Relaxed structures: SrCdZnAs2

Biaxial strain was applied to SrCdZnAs2 in the (0001) plane. Positive strain is tensile. The atoms and the rest of the lattice relaxed, so that the only stress is the imposed one.

SrCdZnAs2 (P3m1), +1% biaxial strain in the (0001) plane, relaxed in PBEsol:
{"group": "P3m1", "cell": {"a": 4.363, "c": 7.216}, "sites": [["As", "1a", 0, 0, 0.7423], ["As", "1c", "2/3", "1/3", 0.2579], ["Cd", "1c", "2/3", "1/3", 0.6308], ["Sr", "1b", "1/3", "2/3", 0.0013], ["Zn", "1a", 0, 0, 0.3677]]}

SrCdZnAs2 (P3m1), +2% biaxial strain in the (0001) plane, relaxed in PBEsol:
{"group": "P3m1", "cell": {"a": 4.406, "c": 7.162}, "sites": [["As", "1a", 0, 0, 0.7409], ["As", "1c", "2/3", "1/3", 0.2572], ["Cd", "1c", "2/3", "1/3", 0.6327], ["Sr", "1b", "1/3", "2/3", 0.002], ["Zn", "1a", 0, 0, 0.3671]]}

SrCdZnAs2 (P3m1), +3% biaxial strain in the (0001) plane, relaxed in PBEsol:
{"group": "P3m1", "cell": {"a": 4.45, "c": 7.11}, "sites": [["As", "1a", 0, 0, 0.7394], ["As", "1c", "2/3", "1/3", 0.2565], ["Cd", "1c", "2/3", "1/3", 0.6346], ["Sr", "1b", "1/3", "2/3", 0.0026], ["Zn", "1a", 0, 0, 0.3668]]}

SrCdZnAs2 (P3m1), +3% biaxial strain in the (0001) plane, other dimensions held, relaxed in PBEsol:
{"group": "P3m1", "cell": {"a": 4.45, "c": 7.27}, "sites": [["As", "1a", 0, 0, 0.738], ["As", "1c", "2/3", "1/3", 0.2595], ["Cd", "1c", "2/3", "1/3", 0.6322], ["Sr", "1b", "1/3", "2/3", 0.0022], ["Zn", "1a", 0, 0, 0.3682]]}
